Crystal record: Ca3Cr4Ga4 (I-43m)

The starting structure is that of Ca3Ni4Ga4 (I-43m), with Ni replaced by Cr.

VASP relaxed the atoms and the lattice in PBE, with PBE PAW potentials (Ca_pv, Cr_pv, Ga_d), a 520 eV cutoff, Gaussian smearing of 0.1 eV and 5×5×5 k-points along the computed cell's own vectors. The spins are collinear and spin–orbit coupling is left out, so no moment has an orbital part. An atom's moment is the part within a sphere round it, so the atoms' moments needn't add up to the cell's.

Computing times, on virtual CPUs of a shared Intel Xeon server
Method | k-points | Work | Runs | Total CPU time
PBE (VASP) | 5×5×5 | 1 cell of 11 atoms, relaxed | 13 | 4.4 h
A total includes any relaxation, mostly from another method's geometry, and further runs for band edges, spin states, other properties or references, whose cells and meshes can differ.

A machine-learned potential finds that the relaxed structure, once disturbed, distorts and gains about 9 meV per atom or more. The PBE formation energy is against the pure elements, each relaxed by the same method, and has no fitted corrections. In a test on known compounds, such values lay typically 0.05 eV per atom from measured enthalpies, and over 0.18 in one case of ten. It doesn't show whether the crystal is stable against other compounds.

The crystal is cubic, I-43m (No. 217), with a = 7.700 Å. These and the sites are of the conventional cell, and the computed one has 11 atoms.

Element | Site | Position | Spin moment in PBE (μB)
Ca | 6b | 0, 0, 1/2 | 0.00
Cr | 8c | 0.1040, 0.1040, 0.8960 | 0.00
Ga | 8c | 0.2056, 0.2056, 0.2056 | 0.00

Net spin moment of the 11-atom cell: PBE gives 0.00 μB
Formation energy: PBE gives 0.007 eV/atom
Volume: PBE gives 20.75 Å³ per atom

In PBE the state given has no atom with a moment of 0.1 μB or more, and no gap or one of under 0.1 eV. Its spins started with sizes of 3 μB on Cr. The crystal was first relaxed from a start with parallel spins, and two other patterns of signs were then tried at that geometry. Both ended with much the same moments as the first. An order that wasn't tried may lie lower. The relaxation kept the symmetry of the atoms and their starting spins. Any distortions of under 0.02 Å were then averaged out.